Relaxed structures: CuFeZr2O6

In CuFeZr2O6, every Zr atom was replaced by Sn or Hf. Each began in the structure of CuFeZr2O6, and the atoms and the lattice relaxed within its symmetry.

CuFeSn2O6 (R3), spin-polarized, relaxed in PBE:
{"group": "R3", "cell": {"a": 5.381, "c": 14.34}, "sites": [["Cu", "3a", 0, 0, 0.3931], ["Fe", "3a", 0, 0, 0.6406], ["O", "9b", 0.0087, 0.6563, 0.9081], ["O", "9b", 0.0235, 0.3061, 0.7471], ["Sn", "3a", 0, 0, 0.1524], ["Sn", "3a", 0, 0, 0.8484]]}
